Relaxed structures from a DFT study of interstitial C in InSe (R3m)

They can include metastable forms and reference structures, such as a clean host or a free molecule. Learned potentials proposed many of the starting structures, and made any amorphous part.

A periodic cell (CIn24Se24), relaxed in r2SCAN+rVV10:
49
Lattice="-8.0384 2.3205 -8.4174 -2.0096 -8.1217 -8.4174 -10.048 1.1602 8.4174" pbc="T T T"
In -10.088 -5.745 -14.052
Se -10.085 -3.411 -12.811
Se -10.296 -6.172 -10.063
Se -5.739 -5.945 -9.986
Se -11.943 -2.327 -9.664
Se -13.829 -5.685 -9.502
In -8.042 -5.428 -9.107
Se -8.158 -2.497 -8.97
In -15.988 -4.687 -8.509
In -14.03 -1.289 -8.416
In -10.189 -0.949 -8.285
In -11.167 -4.415 -8.217
In -5.938 -1.132 -8.23
C -8.849 -3.926 -7.757
In -16.089 -4.561 -5.727
In -4.037 -4.546 -5.687
In -8.239 -4.273 -5.677
In -12.068 -4.617 -5.621
In -14.086 -1.144 -5.631
In -5.997 -1.073 -5.473
In -10.171 -0.991 -5.512
Se -6.184 -5.611 -4.612
Se -14.093 -5.792 -4.457
Se -14.062 1.227 -4.455
Se -10.004 -5.765 -4.362
Se -16.103 -2.279 -4.356
Se -6.017 1.303 -4.35
Se -10.189 1.387 -4.389
Se -12.114 -2.289 -4.292
Se -3.983 -2.304 -4.3
Se -8.113 -2.07 -4.244
Se -1.909 -1.163 -1.377
Se -12.037 -4.674 -1.299
Se -8.012 -4.663 -1.327
Se -10.134 -1.277 -1.287
Se -6.009 -1.256 -1.266
Se -14.127 -1.103 -1.299
Se -16.077 2.237 -1.253
In -14.02 -3.426 -0.057
In -3.938 -0.074 -0.123
In -12.065 0.072 -0.068
In -10.025 -3.567 -0.014
In -8.117 -0.162 -0.046
In -18.044 3.469 -0.001
In -4.109 0.143 2.643
In -12.075 -0.015 2.717
In -8.058 0.069 2.743
In -10.052 -3.454 2.76
Se -10.04 -1.135 4.019

A periodic cell (CIn64Se64, charge +1, atomic moments summing to 0.6 μB), relaxed in r2SCAN+rVV10:
129
Lattice="-16.0767 0 0 -8.0384 -13.9229 0 -8.0384 -4.641 16.8348" pbc="T T T"
In -20.041 -7.027 2.646
In -18.116 -10.367 2.655
In -16.179 -7.024 2.701
In -24.117 -13.926 2.768
In -20.093 -13.931 2.767
In -16.091 -13.924 2.764
In -12.061 -13.927 2.759
In -22.125 -10.454 2.766
In -14.064 -10.442 2.753
In -10.054 -10.446 2.766
In -12.093 -6.966 2.776
In -8.038 -6.955 2.766
In -18.084 -3.485 2.754
In -14.087 -3.512 2.775
In -10.052 -3.49 2.768
In -6.034 -3.499 2.764
C -18.092 -8.112 3.393
Se -20.066 -11.572 3.991
Se -16.136 -11.553 3.972
Se -12.068 -11.608 4.037
Se -8.048 -11.608 4.05
Se -14.147 -8.12 4.015
Se -10.056 -8.122 4.03
Se -5.981 -8.114 3.992
Se -16.114 -4.716 4.014
Se -4.002 -4.723 3.973
Se -12.065 -4.648 4.045
Se -8.042 -4.645 4.047
Se -14.07 -1.174 4.034
Se -10.053 -1.169 4.041
Se -6.034 -1.168 4.031
Se -2.015 -1.171 4.033
Se -18.397 -8.294 5.142
Se -24.109 -13.911 7.13
Se -20.096 -13.925 7.135
Se -16.074 -13.925 7.134
Se -12.054 -13.916 7.136
Se -22.085 -10.425 7.12
Se -14.062 -10.435 7.129
Se -10.04 -10.438 7.134
Se -12.058 -6.957 7.134
Se -8.041 -6.955 7.139
Se -18.08 -3.476 7.133
Se -14.066 -3.479 7.134
Se -10.048 -3.477 7.14
Se -6.031 -3.465 7.133
Se -18.061 -10.468 7.236
Se -20.103 -6.911 7.241
Se -16.064 -6.943 7.189
In -24.107 -16.228 8.407
In -16.078 -16.24 8.417
In -12.052 -16.233 8.408
In -22.103 -12.75 8.404
In -18.084 -12.845 8.444
In -14.062 -12.755 8.407
In -10.042 -12.757 8.409
In -24.108 -9.279 8.407
In -12.047 -9.276 8.408
In -14.029 -5.775 8.434
In -10.056 -5.795 8.413
In -6.103 -5.744 8.445
In -12.059 -2.324 8.413
In -20.124 -9.291 8.462
In -16.015 -9.269 8.46
In -18.047 -5.745 8.469
In -28.12 -16.235 11.199
In -24.109 -16.236 11.198
In -20.09 -16.237 11.204
In -16.075 -16.237 11.208
In -26.119 -12.756 11.198
In -22.103 -12.751 11.196
In -18.081 -12.757 11.24
In -14.057 -12.752 11.198
In -24.106 -9.28 11.2
In -20.098 -9.277 11.243
In -16.056 -9.272 11.242
In -12.052 -9.275 11.199
In -22.1 -5.791 11.246
In -18.071 -5.781 11.248
In -14.051 -5.789 11.226
In -10.047 -5.795 11.204
Se -24.106 -13.918 12.465
Se -20.1 -13.916 12.475
Se -16.062 -13.917 12.476
Se -12.054 -13.919 12.468
Se -22.108 -10.443 12.488
Se -18.078 -10.436 12.487
Se -14.048 -10.444 12.489
Se -10.041 -10.434 12.466
Se -20.089 -6.951 12.49
Se -12.046 -6.963 12.483
Se -8.038 -6.962 12.475
Se -16.061 -6.949 12.498
Se -18.078 -3.457 12.492
Se -14.062 -3.464 12.48
Se -10.044 -3.477 12.475
Se -6.017 -3.464 12.481
Se -26.103 -12.752 15.415
Se -28.159 -16.264 15.541
Se -24.097 -16.257 15.536
Se -20.089 -16.247 15.527
Se -16.078 -16.249 15.532
Se -22.089 -12.77 15.519
Se -18.091 -12.767 15.546
Se -14.095 -12.778 15.529
Se -24.108 -9.27 15.52
Se -20.1 -9.288 15.546
Se -16.078 -9.283 15.536
Se -12.057 -9.263 15.529
Se -22.112 -5.81 15.545
Se -18.086 -5.808 15.538
Se -14.062 -5.8 15.538
Se -10.042 -5.803 15.531
In -26.127 -15.051 16.678
In -24.111 -11.604 16.749
In -12.036 -11.621 16.68
In -22.085 -15.081 16.802
In -18.085 -15.091 16.81
In -14.087 -15.091 16.817
In -20.099 -11.606 16.819
In -16.09 -11.596 16.813
In -22.107 -8.128 16.819
In -18.089 -8.128 16.812
In -14.075 -8.118 16.81
In -10.034 -8.116 16.804
In -20.098 -4.665 16.815
In -16.075 -4.657 16.811
In -12.049 -4.64 16.804
In -8.041 -4.641 16.812

A periodic cell (CIn24Se24, charge +1, atomic moments summing to 0.5 μB), relaxed in r2SCAN+rVV10:
49
Lattice="-8.0384 2.3205 -8.4174 -2.0096 -8.1217 -8.4174 -10.048 1.1602 8.4174" pbc="T T T"
In -10.346 -5.961 -13.859
Se -10.08 -3.541 -12.863
Se -9.962 -5.759 -9.718
Se -5.995 -5.85 -9.742
Se -11.984 -2.291 -9.717
Se -8.064 -2.28 -9.72
In -15.925 -4.645 -8.479
In -11.993 -4.636 -8.453
In -7.951 -4.605 -8.451
In -10.036 -1.403 -8.2
C -8.712 1.995 -7.575
In -16.132 -4.669 -5.697
In -12.113 -4.683 -5.672
In -4.035 -4.684 -5.71
In -8.017 -4.65 -5.652
In -14.105 -1.188 -5.714
In -6.068 -1.174 -5.696
In -12.178 2.315 -5.487
In -10.102 -1.284 -5.441
Se -4.032 -2.342 -4.466
Se -6.113 1.151 -4.455
Se -14.127 -5.867 -4.425
Se -10.063 -5.823 -4.437
Se -16.117 -2.35 -4.443
Se -14.192 1.073 -4.36
Se -6.014 -5.771 -4.327
Se -12.201 -2.404 -4.35
Se -7.984 -2.365 -4.312
Se -10.286 1.021 -4.161
Se -11.942 -4.311 -1.59
Se -15.742 2.218 -1.584
Se -9.97 -1.09 -1.36
Se -11.948 2.334 -1.353
Se -8.004 -4.642 -1.333
Se -14.083 -1.186 -1.318
Se -5.956 -1.135 -1.319
In -11.373 -6.579 -0.651
Se -1.836 -1.097 -0.448
In -14.023 -3.527 -0.08
In -5.988 -3.469 -0.073
In -9.948 -3.363 -0.067
In -16.078 0.026 -0.065
In -12.04 -0.006 -0.11
In -7.986 0.038 -0.054
In -4.192 0.106 0.172
In -10.085 -3.519 2.713
In -12.087 -0.03 2.668
In -8.084 -0.034 2.727
Se -10.106 -1.191 3.982

A periodic cell (CIn64Se64, charge +1, atomic moments summing to 0.5 μB), relaxed in r2SCAN+rVV10:
129
Lattice="-16.0767 0 0 -8.0384 -13.9229 0 -8.0384 -4.641 16.8348" pbc="T T T"
In -16.01 -13.912 0.004
In -20.051 -6.905 0.007
In -6.012 -3.467 0.044
In -12.224 -13.816 0.244
In -18.075 -3.676 0.253
C -0.633 -0.34 0.824
In -20.141 -13.914 2.717
In -22.124 -10.48 2.717
In -16.127 -13.926 2.793
In -10.067 -10.456 2.756
In -18.079 -10.435 2.768
In -14.068 -10.439 2.787
In -20.123 -6.996 2.796
In -16.074 -6.962 2.788
In -12.067 -6.964 2.774
In -8.051 -6.972 2.759
In -14.095 -3.492 2.763
In -10.066 -3.482 2.759
In -6.055 -3.493 2.835
In -24.423 -14.094 2.948
In -12.189 -13.92 3.01
In -18.151 -3.591 3.018
Se -8.063 -11.681 3.956
Se -20.115 -11.61 3.996
Se -16.084 -11.601 4.049
Se -6.068 -8.184 4.023
Se -10.054 -8.141 4.026
Se -8.084 -4.666 4.048
Se -12.078 -4.632 4.027
Se -10.126 -1.16 4.024
Se -14.153 -1.138 3.952
Se -12.059 -11.539 4.122
Se -18.089 -8.126 4.05
Se -14.068 -8.123 4.054
Se -16.028 -4.676 4.13
Se -4.131 -4.739 4.168
Se -6.173 -1.204 4.164
Se -2.229 -1.282 4.299
Se -24.137 -13.934 7.143
Se -20.129 -13.934 7.122
Se -16.101 -13.916 7.145
Se -22.133 -10.461 7.121
Se -18.096 -10.444 7.11
Se -14.078 -10.433 7.133
Se -10.052 -10.445 7.149
Se -20.104 -6.981 7.146
Se -16.077 -6.972 7.135
Se -12.058 -6.962 7.121
Se -8.046 -6.973 7.121
Se -14.075 -3.481 7.145
Se -10.063 -3.478 7.12
Se -6.04 -3.484 7.147
Se -12.082 -13.919 7.16
Se -18.098 -3.5 7.158
In -22.125 -12.771 8.41
In -18.126 -12.757 8.384
In -10.06 -12.764 8.418
In -14.091 -12.746 8.407
In -20.114 -9.313 8.385
In -16.093 -9.29 8.405
In -12.066 -9.275 8.402
In -8.042 -9.282 8.412
In -18.086 -5.825 8.408
In -14.066 -5.809 8.401
In -10.049 -5.799 8.384
In -6.042 -5.815 8.395
In -16.086 -2.329 8.417
In -12.062 -2.322 8.411
In -8.059 -2.32 8.394
In -4.031 -2.325 8.413
In -28.125 -16.236 11.195
In -24.116 -16.242 11.202
In -20.096 -16.242 11.201
In -16.094 -16.233 11.174
In -26.127 -12.761 11.203
In -22.12 -12.769 11.201
In -18.121 -12.742 11.164
In -14.057 -12.731 11.181
In -24.117 -9.278 11.202
In -20.099 -9.315 11.166
In -16.083 -9.281 11.193
In -12.055 -9.267 11.191
In -22.107 -5.817 11.175
In -18.061 -5.802 11.183
In -14.056 -5.801 11.191
In -10.041 -5.795 11.171
Se -16.091 -13.889 12.401
Se -20.078 -6.986 12.406
Se -6.041 -3.485 12.43
Se -24.125 -13.926 12.478
Se -20.1 -13.922 12.469
Se -12.069 -13.918 12.464
Se -22.109 -10.444 12.468
Se -18.09 -10.441 12.464
Se -14.064 -10.422 12.467
Se -10.052 -10.437 12.466
Se -16.062 -6.962 12.465
Se -12.037 -6.947 12.469
Se -8.042 -6.95 12.471
Se -18.088 -3.488 12.465
Se -14.066 -3.483 12.466
Se -10.043 -3.487 12.47
Se -15.986 -15.872 15.271
Se -21.75 -5.904 15.282
Se -28.074 -16.208 15.518
Se -22.085 -12.749 15.543
Se -18.072 -12.747 15.543
Se -14.005 -12.645 15.513
Se -20.082 -9.275 15.546
Se -17.959 -5.805 15.512
Se -20.067 -16.293 15.587
Se -24.07 -16.239 15.554
Se -26.099 -12.724 15.554
Se -16.035 -9.256 15.552
Se -24.144 -9.231 15.591
Se -12.006 -9.203 15.599
Se -13.978 -5.794 15.592
In -31.489 -18.17 16.142
Se -9.892 -5.711 16.357
In -27.959 -18.542 16.77
In -22.075 -15.057 16.827
In -18.056 -15.081 16.802
In -26.065 -15.048 16.816
In -30.037 -14.938 16.77
In -24.079 -11.588 16.829
In -20.077 -11.591 16.823
In -16.061 -11.579 16.809
In -22.092 -8.096 16.809
In -18.061 -8.118 16.809

A periodic cell (CIn24Se24, charge +2), relaxed in HSE06:
49
Lattice="-8.0384 2.3205 -8.4174 -2.0096 -8.1217 -8.4174 -10.048 1.1602 8.4174" pbc="T T T"
In -9.957 -5.819 -14.228
Se -10.004 -3.507 -12.913
Se -10.769 -5.399 -10.572
Se -6.057 -5.808 -9.69
Se -8.055 -2.383 -9.707
Se -12.05 -2.381 -9.631
C -9.83 -5.948 -9.26
In -8.043 -4.679 -8.409
In -16.13 -4.635 -8.442
In -10.011 -1.169 -8.442
In -12.381 -4.49 -8.11
In -16.066 -4.635 -5.652
In -4.025 -4.63 -5.687
In -5.995 -1.177 -5.671
In -8.052 -4.649 -5.595
In -14.043 -1.169 -5.646
In -10.006 -1.22 -5.647
In -12.053 -4.668 -5.337
Se -9.957 1.171 -4.468
Se -6.012 -5.809 -4.41
Se -16.045 -2.323 -4.389
Se -7.996 -2.331 -4.379
Se -4.006 -2.348 -4.382
Se -14.016 1.155 -4.405
Se -6.025 1.153 -4.423
Se -14.128 -5.852 -4.322
Se -9.996 -5.832 -4.281
Se -12.03 -2.266 -4.327
Se -12.053 -4.619 -1.33
Se -8.034 -4.642 -1.299
Se -14.05 -1.157 -1.299
Se -2.008 -1.207 -1.332
Se -10.003 -1.098 -1.272
Se -6.019 -1.143 -1.277
Se -16.047 2.273 -1.338
Se -12.038 2.337 -1.244
In -14.058 -3.473 -0.051
In -10.043 -3.464 -0.07
In -6.064 -3.463 -0.02
In -16.071 -0.032 -0.039
In -12.057 -0.015 -0.004
In -7.989 0.009 0.018
In -3.968 -0.019 -0.047
In -9.968 -3.466 2.726
In -3.993 0.004 2.746
In -12.052 -0.026 2.777
In -8.012 0.008 2.821
Se -10.021 -1.17 4.023
In -10.025 1.146 8.262

A periodic cell (CIn24Se24, charge +1, net moment 1 μB), relaxed in HSE06:
49
Lattice="-8.0384 2.3205 -8.4174 -2.0096 -8.1217 -8.4174 -10.048 1.1602 8.4174" pbc="T T T"
In -9.995 -5.814 -14.226
Se -9.999 -3.482 -12.97
Se -10.739 -5.394 -10.45
Se -6.051 -5.813 -9.722
Se -8.052 -2.412 -9.707
Se -12.096 -2.349 -9.646
C -9.76 -5.962 -9.137
In -10.026 -1.198 -8.465
In -6.048 -1.197 -8.458
In -8.019 -4.701 -8.374
In -16.151 -4.632 -8.437
In -12.306 -4.503 -8.155
In -16.075 -4.625 -5.651
In -4.032 -4.636 -5.706
In -9.998 -1.229 -5.691
In -6.018 -1.179 -5.666
In -7.982 -4.65 -5.592
In -14.048 -1.155 -5.638
In -12.01 -4.674 -5.378
Se -9.99 1.14 -4.533
Se -14.107 -5.837 -4.352
Se -5.968 -5.836 -4.378
Se -16.058 -2.31 -4.394
Se -12.02 -2.277 -4.355
Se -8.008 -2.328 -4.366
Se -4.017 -2.349 -4.395
Se -14.002 1.154 -4.369
Se -6.039 1.161 -4.434
Se -9.963 -5.836 -4.294
Se -12.051 -4.613 -1.325
Se -8.032 -4.642 -1.301
Se -2.022 -1.208 -1.323
Se -14.06 -1.149 -1.296
Se -10.005 -1.063 -1.275
Se -6.051 -1.137 -1.282
Se -16.059 2.271 -1.345
Se -12.061 2.339 -1.2
In -14.081 -3.48 -0.067
In -10.033 -3.431 -0.09
In -4.003 -0.014 -0.054
In -6.075 -3.439 -0.008
In -12.064 -0.021 0.009
In -7.995 0.03 0.054
In -9.971 -3.45 2.692
In -4.009 0.002 2.724
In -12.042 -0.035 2.79
In -8.007 -0.024 2.835
Se -10.027 -1.19 4.047
In -10.034 1.146 8.265

A periodic cell (CIn24Se24), relaxed in HSE06:
49
Lattice="-8.0384 2.3205 -8.4174 -2.0096 -8.1217 -8.4174 -10.048 1.1602 8.4174" pbc="T T T"
In -10.018 -5.876 -14.178
Se -10.122 -3.633 -12.841
Se -12.123 -2.149 -9.863
Se -5.99 -5.821 -9.817
Se -8.042 -2.284 -9.785
Se -10.092 -5.732 -9.675
In -7.972 -4.61 -8.595
In -12.146 -4.469 -8.618
In -16.051 -4.635 -8.53
In -6.067 -1.153 -8.456
In -10.079 -1.147 -8.53
In -4.042 -4.695 -8.414
In -12.206 -4.334 -5.853
In -7.904 -4.591 -5.849
In -16.056 -4.757 -5.728
In -14.036 -1.234 -5.672
In -10.039 -1.162 -5.742
In -5.968 -1.2 -5.665
In -4.032 -4.603 -5.628
In -18.171 -1.294 -5.634
Se -10.172 -5.784 -5.063
Se -3.864 -2.237 -4.654
Se -13.953 -5.723 -4.469
Se -16.068 -2.408 -4.467
Se -8.053 -2.354 -4.487
Se -10.008 1.138 -4.472
Se -6.075 -5.77 -4.376
Se -6.019 1.136 -4.442
Se -11.995 -2.241 -4.348
Se -13.757 0.918 -4.166
Se -16.091 2.333 -1.434
Se -12.068 2.328 -1.392
Se -12.037 -4.59 -1.316
Se -8.065 -4.594 -1.265
Se -2.086 -1.113 -1.309
Se -14.049 -1.17 -1.202
Se -9.929 -1.088 -1.171
Se -6.232 -0.984 -0.99
In -12.094 -6.927 -0.129
In -10.067 -3.426 0.007
In -6.049 -3.419 -0.03
In -12.045 0.031 0.002
In -4.049 0.073 0.004
In -8.189 0.277 0.331
C -8.723 0.695 2.411
In -11.043 0.336 2.555
In -4.003 0.055 2.784
In -8.13 -0.58 4.07
Se -10.508 -1.542 4.368

A periodic cell (CIn24Se24, charge +4), relaxed in HSE06:
49
Lattice="-8.0384 2.3205 -8.4174 -2.0096 -8.1217 -8.4174 -10.048 1.1602 8.4174" pbc="T T T"
In -10.039 -5.806 -14.059
Se -9.969 -3.528 -12.716
Se -6.025 -5.769 -9.76
Se -10.122 -5.841 -9.708
Se -12.08 -2.352 -9.67
Se -7.999 -2.331 -9.741
In -8.088 -4.673 -8.592
In -10.025 -1.186 -8.59
In -12.071 -4.654 -8.381
In -16.081 -4.635 -8.419
In -14.063 -1.161 -8.388
In -8.336 -4.833 -5.801
In -3.723 -4.802 -5.814
In -10.348 -1.06 -5.808
In -5.993 -0.827 -5.795
In -12.129 2.034 -5.814
In -16.066 -4.597 -5.631
In -12.097 -4.635 -5.583
In -18.043 -1.168 -5.636
In -14.074 -1.156 -5.596
Se -14.112 -5.866 -4.352
Se -10.091 1.151 -4.399
Se -10.129 -5.853 -4.269
Se -6.019 -5.361 -4.311
C -6.015 -3.497 -4.289
Se -7.625 -2.557 -4.321
Se -4.399 -2.558 -4.291
Se -16.047 -2.302 -4.326
Se -12.029 -2.321 -4.301
Se -14.061 1.202 -4.308
Se -6.022 1.247 -4.283
Se -12.009 -4.662 -1.327
Se -14.075 -1.165 -1.346
Se -9.99 -1.202 -1.325
Se -6.069 -1.171 -1.258
Se -1.985 -1.148 -1.287
Se -16.067 2.367 -1.328
Se -12.055 2.395 -1.309
Se -8.018 -4.635 -1.24
In -12.028 0.014 -0.251
In -14.021 -3.493 -0.179
In -4.034 0.031 -0.183
In -16.053 0.051 -0.163
In -12.024 -6.948 -0.018
In -10.04 -3.488 -0.006
In -8.069 -0.009 0.025
In -11.715 0.193 2.531
In -8.076 -0.037 2.828
Se -10.129 -1.176 4.082

A periodic cell (CIn24Se24, charge +3, net moment 1 μB), relaxed in HSE06:
49
Lattice="-8.0384 2.3205 -8.4174 -2.0096 -8.1217 -8.4174 -10.048 1.1602 8.4174" pbc="T T T"
In -10.031 -5.797 -14.065
Se -10.003 -3.505 -12.755
Se -6.032 -5.798 -9.757
Se -10.108 -5.839 -9.709
Se -12.081 -2.347 -9.672
Se -8.031 -2.332 -9.744
In -8.073 -4.669 -8.577
In -10.045 -1.163 -8.571
In -12.065 -4.653 -8.398
In -16.084 -4.637 -8.43
In -14.061 -1.167 -8.381
In -8.266 -4.784 -5.797
In -3.816 -4.782 -5.81
In -10.277 -1.045 -5.796
In -6.035 -0.905 -5.807
In -12.074 2.091 -5.793
In -16.073 -4.615 -5.648
In -12.075 -4.626 -5.606
In -14.061 -1.153 -5.592
Se -14.097 -5.856 -4.378
Se -16.057 -2.317 -4.351
Se -10.056 1.162 -4.377
Se -10.097 -5.831 -4.313
Se -6.033 -5.394 -4.255
Se -4.418 -2.553 -4.305
Se -7.678 -2.537 -4.277
Se -12.008 -2.315 -4.327
Se -14.033 1.207 -4.324
Se -6.022 1.213 -4.327
C -6.048 -3.501 -4.149
Se -12.02 -4.662 -1.317
Se -14.086 -1.169 -1.346
Se -9.988 -1.197 -1.32
Se -6.061 -1.184 -1.255
Se -1.981 -1.143 -1.318
Se -16.074 2.369 -1.329
Se -12.057 2.377 -1.306
Se -8.025 -4.632 -1.231
In -14.042 -3.501 -0.166
In -16.078 0.045 -0.163
In -12.038 -0.001 -0.244
In -4.024 -0.001 -0.156
In -12.041 -6.957 -0.021
In -10.047 -3.488 -0.009
In -8.051 -0.009 0.018
In -11.728 0.184 2.528
In -10.017 -3.491 2.772
In -8.038 -0.026 2.815
Se -10.104 -1.166 4.049

A periodic cell (CIn24Se24, charge +2), relaxed in DD-RSH-CAM:
49
Lattice="-8.0384 2.3205 -8.4174 -2.0096 -8.1217 -8.4174 -10.048 1.1602 8.4174" pbc="T T T"
In -9.956 -5.821 -14.228
Se -10.005 -3.511 -12.903
Se -10.761 -5.403 -10.581
Se -6.06 -5.805 -9.702
Se -8.057 -2.379 -9.72
Se -12.048 -2.384 -9.641
C -9.826 -5.95 -9.266
In -16.126 -4.636 -8.452
In -10.014 -1.167 -8.451
In -8.042 -4.669 -8.416
In -12.364 -4.499 -8.12
In -4.025 -4.63 -5.68
In -5.994 -1.178 -5.662
In -16.065 -4.635 -5.644
In -8.052 -4.646 -5.58
In -14.043 -1.169 -5.637
In -10.005 -1.22 -5.637
In -12.052 -4.667 -5.324
Se -9.953 1.174 -4.456
Se -6.011 -5.809 -4.398
Se -16.044 -2.324 -4.377
Se -7.995 -2.328 -4.364
Se -4.006 -2.349 -4.371
Se -14.015 1.157 -4.395
Se -6.028 1.154 -4.415
Se -14.128 -5.853 -4.311
Se -9.995 -5.833 -4.267
Se -12.03 -2.264 -4.314
Se -12.055 -4.618 -1.342
Se -8.035 -4.642 -1.31
Se -14.053 -1.157 -1.31
Se -2.012 -1.206 -1.344
Se -10.008 -1.099 -1.286
Se -6.024 -1.144 -1.286
Se -16.045 2.273 -1.349
Se -12.033 2.336 -1.251
In -14.06 -3.473 -0.061
In -10.044 -3.463 -0.08
In -3.971 -0.017 -0.058
In -6.062 -3.467 -0.03
In -16.073 -0.03 -0.048
In -12.06 -0.016 -0.012
In -7.997 0.002 0.011
In -9.967 -3.466 2.736
In -12.052 -0.027 2.786
In -8.015 0.008 2.836
In -3.992 0.006 2.754
Se -10.023 -1.171 4.038
In -10.026 1.145 8.247

A periodic cell (CIn24Se24, charge +1, net moment 1 μB), relaxed in DD-RSH-CAM:
49
Lattice="-8.0384 2.3205 -8.4174 -2.0096 -8.1217 -8.4174 -10.048 1.1602 8.4174" pbc="T T T"
In -9.994 -5.814 -14.22
Se -9.999 -3.483 -12.961
Se -10.733 -5.397 -10.456
Se -6.055 -5.813 -9.732
Se -8.053 -2.409 -9.719
Se -12.097 -2.35 -9.654
C -9.754 -5.966 -9.137
In -10.028 -1.198 -8.475
In -6.048 -1.197 -8.467
In -8.018 -4.694 -8.381
In -16.151 -4.633 -8.447
In -12.296 -4.508 -8.165
In -4.032 -4.636 -5.698
In -9.998 -1.23 -5.684
In -6.018 -1.178 -5.657
In -7.982 -4.651 -5.58
In -16.075 -4.625 -5.641
In -14.047 -1.156 -5.629
In -12.011 -4.673 -5.369
Se -9.989 1.14 -4.525
Se -5.967 -5.837 -4.367
Se -16.057 -2.311 -4.384
Se -8.008 -2.327 -4.355
Se -4.017 -2.349 -4.384
Se -14.002 1.153 -4.359
Se -6.04 1.162 -4.424
Se -14.107 -5.838 -4.341
Se -9.963 -5.835 -4.284
Se -12.019 -2.276 -4.344
Se -16.06 2.27 -1.355
Se -12.052 -4.613 -1.335
Se -8.032 -4.642 -1.31
Se -2.023 -1.208 -1.334
Se -14.061 -1.15 -1.306
Se -10.009 -1.063 -1.287
Se -6.053 -1.132 -1.292
Se -12.06 2.341 -1.209
In -14.083 -3.48 -0.077
In -10.033 -3.43 -0.1
In -4.003 -0.014 -0.064
In -6.074 -3.437 -0.018
In -12.065 -0.019 -0.001
In -8 0.026 0.048
In -9.97 -3.45 2.7
In -4.01 0.002 2.732
In -12.043 -0.036 2.799
In -8.007 -0.024 2.847
Se -10.027 -1.191 4.058
In -10.035 1.146 8.255

A periodic cell (CIn24Se24), relaxed in DD-RSH-CAM:
49
Lattice="-8.0384 2.3205 -8.4174 -2.0096 -8.1217 -8.4174 -10.048 1.1602 8.4174" pbc="T T T"
In -10.023 -5.872 -14.166
Se -10.118 -3.63 -12.827
Se -12.118 -2.155 -9.882
Se -5.988 -5.83 -9.828
Se -8.049 -2.286 -9.79
Se -10.087 -5.728 -9.69
In -7.966 -4.614 -8.604
In -12.147 -4.473 -8.634
In -16.054 -4.631 -8.531
In -6.073 -1.162 -8.456
In -10.085 -1.147 -8.538
In -4.048 -4.686 -8.429
In -12.205 -4.336 -5.852
In -7.903 -4.598 -5.842
In -16.051 -4.755 -5.712
In -14.036 -1.228 -5.658
In -10.033 -1.167 -5.731
In -4.025 -4.606 -5.624
In -18.167 -1.285 -5.62
In -5.968 -1.192 -5.649
Se -10.173 -5.797 -5.073
Se -3.848 -2.23 -4.666
Se -13.948 -5.721 -4.456
Se -16.067 -2.405 -4.451
Se -8.045 -2.362 -4.476
Se -10.013 1.137 -4.465
Se -6.07 -5.76 -4.362
Se -6.021 1.146 -4.43
Se -11.993 -2.244 -4.342
Se -13.747 0.922 -4.157
Se -16.088 2.324 -1.433
Se -12.078 2.331 -1.401
Se -12.042 -4.59 -1.324
Se -8.06 -4.586 -1.264
Se -2.08 -1.11 -1.316
Se -14.056 -1.16 -1.219
Se -9.928 -1.095 -1.187
Se -6.236 -0.987 -1.005
In -12.09 -6.926 -0.134
In -10.073 -3.426 0.002
In -6.035 -3.418 -0.036
In -12.042 0.029 -0.015
In -4.051 0.066 -0.004
In -8.191 0.277 0.312
C -8.737 0.682 2.411
In -11.068 0.328 2.564
In -4.005 0.064 2.794
In -8.129 -0.579 4.097
Se -10.518 -1.538 4.379

A periodic cell (CIn24Se24, charge +4), relaxed in DD-RSH-CAM:
49
Lattice="-8.0384 2.3205 -8.4174 -2.0096 -8.1217 -8.4174 -10.048 1.1602 8.4174" pbc="T T T"
In -10.035 -5.804 -14.05
Se -9.976 -3.528 -12.702
Se -6.023 -5.772 -9.768
Se -10.12 -5.843 -9.715
Se -12.083 -2.35 -9.678
Se -8.004 -2.328 -9.749
In -8.085 -4.671 -8.603
In -10.03 -1.18 -8.602
In -12.071 -4.654 -8.391
In -16.077 -4.63 -8.43
In -14.065 -1.165 -8.388
In -8.336 -4.832 -5.797
In -3.723 -4.802 -5.808
In -10.351 -1.063 -5.805
In -5.994 -0.828 -5.79
In -12.135 2.035 -5.812
In -16.074 -4.604 -5.625
In -12.094 -4.635 -5.573
In -18.05 -1.173 -5.628
In -14.073 -1.161 -5.577
Se -10.09 1.152 -4.4
Se -14.114 -5.863 -4.346
Se -10.124 -5.85 -4.259
Se -6.02 -5.351 -4.291
C -6.018 -3.5 -4.278
Se -7.616 -2.565 -4.299
Se -4.413 -2.567 -4.271
Se -16.051 -2.308 -4.323
Se -12.025 -2.327 -4.288
Se -14.059 1.202 -4.294
Se -6.025 1.24 -4.269
Se -12.008 -4.659 -1.33
Se -8.021 -4.629 -1.25
Se -14.07 -1.159 -1.349
Se -9.982 -1.2 -1.345
Se -6.071 -1.178 -1.266
Se -1.986 -1.146 -1.306
Se -16.064 2.368 -1.332
Se -12.054 2.398 -1.323
In -12.016 0.017 -0.268
In -14.021 -3.49 -0.186
In -16.055 0.05 -0.172
In -4.035 0.026 -0.198
In -12.028 -6.95 -0.027
In -10.039 -3.48 -0.016
In -8.068 -0.011 0.018
In -11.704 0.203 2.529
In -8.07 -0.037 2.842
Se -10.13 -1.177 4.083
